Relaxed structures: In2PAs

Films of In2PAs with (110) faces were cut to different thicknesses. Each has the bulk's composition, and bare surfaces. Indices refer to the conventional cell of the ordered crystal (P4/mmm). On the cubic axes of the simpler crystal in which P and As aren't told apart, (110) is of the type {100}. The in-plane lattice was held at the bulk's, and all atoms relaxed.

The (110) surface of In2PAs (P4/mmm), 5.6 Å film, relaxed in r2SCAN:
8
Lattice="5.5912 0 0 0 5.5938 0 0 0 15.7817" pbc="T T F"
As 2.796 2.797 6.127
P 0 0 6.556
In 0 2.797 6.596
In 2.796 0 6.87
In 2.796 2.797 8.911
In 0 0 9.186
P 0 2.797 9.226
As 2.796 0 9.654

The (110) surface of In2PAs (P4/mmm), 5.6 Å film, relaxed in PBEsol:
8
Lattice="5.5491 0 0 0 5.5593 0 0 0 15.7817" pbc="T T F"
As 2.775 2.78 6.109
P 0 0 6.582
In 0 2.78 6.581
In 2.775 0 6.893
In 2.775 2.78 8.889
In 0 0 9.201
P 0 2.78 9.199
As 2.775 0 9.673

The (110) surface of In2PAs (P4/mmm), 8.3 Å film, relaxed in r2SCAN:
12
Lattice="5.5912 0 0 0 5.5938 0 0 0 18.5633" pbc="T T F"
As 2.796 2.797 6.341
In 2.796 0 6.499
P 0 0 6.571
In 0 2.797 6.646
In 0 0 9.282
As 2.796 0 9.282
P 0 2.797 9.282
In 2.796 2.797 9.282
In 0 2.797 11.917
P 0 0 11.992
In 2.796 0 12.064
As 2.796 2.797 12.222

The (110) surface of In2PAs (P4/mmm), 8.3 Å film, relaxed in PBEsol:
12
Lattice="5.5491 0 0 0 5.5593 0 0 0 18.5633" pbc="T T F"
As 2.775 2.78 6.34
In 2.775 0 6.508
P 0 0 6.585
In 0 2.78 6.651
In 0 0 9.282
As 2.775 0 9.282
P 0 2.78 9.282
In 2.775 2.78 9.282
In 0 2.78 11.913
P 0 0 11.978
In 2.775 0 12.056
As 2.775 2.78 12.223

The (110) surface of In2PAs (P4/mmm), 11.1 Å film, relaxed in r2SCAN:
16
Lattice="5.5912 0 0 0 5.5938 0 0 0 21.345" pbc="T T F"
As 2.796 2.797 6.297
P 0 0 6.572
In 2.796 0 6.608
In 0 2.797 6.699
In 2.796 2.797 9.11
In 0 0 9.251
As 2.796 0 9.386
P 0 2.797 9.368
P 0 0 11.977
As 2.796 2.797 11.959
In 0 2.797 12.094
In 2.796 0 12.235
In 0 0 14.646
In 2.796 2.797 14.737
P 0 2.797 14.773
As 2.796 0 15.048

The (110) surface of In2PAs (P4/mmm), 11.1 Å film, relaxed in PBEsol:
16
Lattice="5.5491 0 0 0 5.5593 0 0 0 21.345" pbc="T T F"
As 2.775 2.78 6.296
P 0 0 6.609
In 2.775 0 6.652
In 0 2.78 6.725
In 2.775 2.78 9.08
In 0 0 9.26
As 2.775 0 9.428
P 0 2.78 9.383
As 2.775 2.78 11.917
P 0 0 11.962
In 0 2.78 12.085
In 2.775 0 12.265
In 0 0 14.62
P 0 2.78 14.736
In 2.775 2.78 14.693
As 2.775 0 15.049

The (110) surface of In2PAs (P4/mmm), 13.9 Å film, relaxed in r2SCAN:
20
Lattice="5.5912 0 0 0 5.5938 0 0 0 24.1267" pbc="T T F"
As 2.796 2.797 6.323
In 2.796 0 6.539
P 0 0 6.577
In 0 2.797 6.704
In 2.796 2.797 9.177
In 0 0 9.285
As 2.796 0 9.321
P 0 2.797 9.377
P 0 0 12.063
In 2.796 0 12.063
In 0 2.797 12.063
As 2.796 2.797 12.063
P 0 2.797 14.75
In 0 0 14.842
As 2.796 0 14.805
In 2.796 2.797 14.95
In 0 2.797 17.422
P 0 0 17.55
In 2.796 0 17.587
As 2.796 2.797 17.804

The (110) surface of In2PAs (P4/mmm), 13.9 Å film, relaxed in PBEsol:
20
Lattice="5.5491 0 0 0 5.5593 0 0 0 24.1267" pbc="T T F"
As 2.775 2.78 6.322
In 2.775 0 6.547
P 0 0 6.617
In 0 2.78 6.736
In 2.775 2.78 9.163
In 0 0 9.304
As 2.775 0 9.333
P 0 2.78 9.403
P 0 0 12.063
In 2.775 0 12.063
In 0 2.78 12.063
As 2.775 2.78 12.063
P 0 2.78 14.724
In 0 0 14.822
As 2.775 0 14.794
In 2.775 2.78 14.964
In 0 2.78 17.39
P 0 0 17.51
In 2.775 0 17.58
As 2.775 2.78 17.804
